Relaxed structures: SnSi5Ge6

Biaxial strain was applied to SnSi5Ge6 in the (010) plane. Positive strain is tensile. The atoms and the rest of the lattice relaxed, so that the only stress is the imposed one.

SnSi5Ge6 (C2), relaxed in PBEsol (our DFT code):
{"group": "C2", "cell": {"a": 12.578, "b": 5.624, "c": 7.971, "beta": 108.41}, "sites": [["Ge", "4c", 0.0013, 0.4007, 0.2645], ["Ge", "4c", 0.1674, 0.9118, 0.5822], ["Ge", "4c", 0.1771, 0.938, 0.0898], ["Si", "2b", 0, 0.6639, 0.5], ["Si", "4c", 0.1671, 0.1672, 0.8284], ["Si", "4c", 0.1684, 0.166, 0.3394], ["Sn", "2a", 0, 0.6686, 0]]}

SnSi5Ge6 (C2), relaxed in PBE (VASP):
{"group": "C2", "cell": {"a": 12.759, "b": 5.704, "c": 8.085, "beta": 108.42}, "sites": [["Ge", "4c", 0.0014, 0.4008, 0.2645], ["Ge", "4c", 0.1675, 0.912, 0.5822], ["Ge", "4c", 0.177, 0.9378, 0.0897], ["Si", "2b", 0, 0.6636, 0.5], ["Si", "4c", 0.1671, 0.1675, 0.8285], ["Si", "4c", 0.1685, 0.1659, 0.3393], ["Sn", "2a", 0, 0.6684, 0]]}

SnSi5Ge6 (C2), -2% biaxial strain in the (010) plane, relaxed in PBEsol (our DFT code):
{"group": "C2", "cell": {"a": 12.327, "b": 5.712, "c": 7.812, "beta": 108.41}, "sites": [["Ge", "4c", 0.0013, 0.4006, 0.2646], ["Ge", "4c", 0.1672, 0.9115, 0.5821], ["Ge", "4c", 0.1775, 0.9385, 0.0899], ["Si", "2b", 0, 0.6636, 0.5], ["Si", "4c", 0.1674, 0.1671, 0.8282], ["Si", "4c", 0.1686, 0.1659, 0.3399], ["Sn", "2a", 0, 0.6693, 0]]}

SnSi5Ge6 (C2), -2% biaxial strain in the (010) plane, relaxed in PBE (VASP):
{"group": "C2", "cell": {"a": 12.504, "b": 5.787, "c": 7.923, "beta": 108.42}, "sites": [["Ge", "4c", 0.0014, 0.4006, 0.2646], ["Ge", "4c", 0.1674, 0.9117, 0.5821], ["Ge", "4c", 0.1773, 0.9383, 0.0898], ["Si", "2b", 0, 0.6635, 0.5], ["Si", "4c", 0.1674, 0.1674, 0.8283], ["Si", "4c", 0.1686, 0.1659, 0.3397], ["Sn", "2a", 0, 0.6689, 0]]}

SnSi5Ge6 (C2), -1% biaxial strain in the (010) plane, relaxed in PBEsol (our DFT code):
{"group": "C2", "cell": {"a": 12.453, "b": 5.668, "c": 7.891, "beta": 108.41}, "sites": [["Ge", "4c", 0.0013, 0.4007, 0.2646], ["Ge", "4c", 0.1673, 0.9116, 0.5821], ["Ge", "4c", 0.1773, 0.9382, 0.0898], ["Si", "2b", 0, 0.6638, 0.5], ["Si", "4c", 0.1673, 0.1672, 0.8283], ["Si", "4c", 0.1685, 0.1659, 0.3396], ["Sn", "2a", 0, 0.6689, 0]]}

SnSi5Ge6 (C2), -1% biaxial strain in the (010) plane, relaxed in PBE (VASP):
{"group": "C2", "cell": {"a": 12.632, "b": 5.746, "c": 8.004, "beta": 108.42}, "sites": [["Ge", "4c", 0.0014, 0.4007, 0.2645], ["Ge", "4c", 0.1674, 0.9118, 0.5822], ["Ge", "4c", 0.1772, 0.938, 0.0898], ["Si", "2b", 0, 0.6635, 0.5], ["Si", "4c", 0.1672, 0.1675, 0.8284], ["Si", "4c", 0.1686, 0.1659, 0.3395], ["Sn", "2a", 0, 0.6686, 0]]}

SnSi5Ge6 (C2), +1% biaxial strain in the (010) plane, relaxed in PBEsol (our DFT code):
{"group": "C2", "cell": {"a": 12.704, "b": 5.579, "c": 8.051, "beta": 108.41}, "sites": [["Ge", "4c", 0.0013, 0.4008, 0.2645], ["Ge", "4c", 0.1675, 0.9119, 0.5822], ["Ge", "4c", 0.177, 0.9379, 0.0897], ["Si", "2b", 0, 0.6639, 0.5], ["Si", "4c", 0.167, 0.1673, 0.8285], ["Si", "4c", 0.1684, 0.166, 0.3391], ["Sn", "2a", 0, 0.6683, 0]]}

SnSi5Ge6 (C2), +1% biaxial strain in the (010) plane, relaxed in PBE (VASP):
{"group": "C2", "cell": {"a": 12.887, "b": 5.662, "c": 8.166, "beta": 108.42}, "sites": [["Ge", "4c", 0.0014, 0.4008, 0.2645], ["Ge", "4c", 0.1676, 0.9121, 0.5822], ["Ge", "4c", 0.1769, 0.9376, 0.0897], ["Si", "2b", 0, 0.6636, 0.5], ["Si", "4c", 0.1669, 0.1676, 0.8286], ["Si", "4c", 0.1684, 0.166, 0.3391], ["Sn", "2a", 0, 0.6682, 0]]}

SnSi5Ge6 (C2), +2% biaxial strain in the (010) plane, relaxed in PBEsol (our DFT code):
{"group": "C2", "cell": {"a": 12.83, "b": 5.535, "c": 8.131, "beta": 108.41}, "sites": [["Ge", "4c", 0.0014, 0.4008, 0.2644], ["Ge", "4c", 0.1675, 0.9121, 0.5822], ["Ge", "4c", 0.1769, 0.9377, 0.0897], ["Si", "2b", 0, 0.6639, 0.5], ["Si", "4c", 0.1669, 0.1674, 0.8286], ["Si", "4c", 0.1683, 0.166, 0.3389], ["Sn", "2a", 0, 0.6681, 0]]}

SnSi5Ge6 (C2), +2% biaxial strain in the (010) plane, relaxed in PBE (VASP):
{"group": "C2", "cell": {"a": 13.015, "b": 5.619, "c": 8.247, "beta": 108.42}, "sites": [["Ge", "4c", 0.0014, 0.4009, 0.2644], ["Ge", "4c", 0.1676, 0.9122, 0.5822], ["Ge", "4c", 0.1769, 0.9374, 0.0897], ["Si", "2b", 0, 0.6635, 0.5], ["Si", "4c", 0.1668, 0.1677, 0.8287], ["Si", "4c", 0.1684, 0.166, 0.3389], ["Sn", "2a", 0, 0.668, 0]]}

SnSi5Ge6 (C2), +2% biaxial strain in the (010) plane, relaxed in r2SCAN (our DFT code):
{"group": "C2", "cell": {"a": 12.847, "b": 5.551, "c": 8.139, "beta": 108.41}, "sites": [["Ge", "4c", 0.0014, 0.4009, 0.2643], ["Ge", "4c", 0.1676, 0.9123, 0.5822], ["Ge", "4c", 0.1767, 0.9372, 0.0896], ["Si", "2b", 0, 0.6636, 0.5], ["Si", "4c", 0.1668, 0.1677, 0.8288], ["Si", "4c", 0.1684, 0.1661, 0.3388], ["Sn", "2a", 0, 0.668, 0]]}

SnSi5Ge6 (C2), +2% biaxial strain in the (010) plane, other dimensions held, relaxed in PBEsol (our DFT code):
{"group": "C2", "cell": {"a": 12.83, "b": 5.624, "c": 8.131, "beta": 108.41}, "sites": [["Ge", "4c", 0.0014, 0.401, 0.2644], ["Ge", "4c", 0.1675, 0.9122, 0.5822], ["Ge", "4c", 0.1768, 0.9374, 0.0897], ["Si", "2b", 0, 0.6635, 0.5], ["Si", "4c", 0.1669, 0.1676, 0.8287], ["Si", "4c", 0.1684, 0.166, 0.339], ["Sn", "2a", 0, 0.6681, 0]]}

SnSi5Ge6 (C2), +2% biaxial strain in the (010) plane, other dimensions held, relaxed in PBE (VASP):
{"group": "C2", "cell": {"a": 13.015, "b": 5.704, "c": 8.247, "beta": 108.42}, "sites": [["Ge", "4c", 0.0014, 0.401, 0.2643], ["Ge", "4c", 0.1676, 0.9123, 0.5822], ["Ge", "4c", 0.1768, 0.9372, 0.0897], ["Si", "2b", 0, 0.6632, 0.5], ["Si", "4c", 0.1669, 0.1679, 0.8287], ["Si", "4c", 0.1685, 0.166, 0.3389], ["Sn", "2a", 0, 0.668, 0]]}
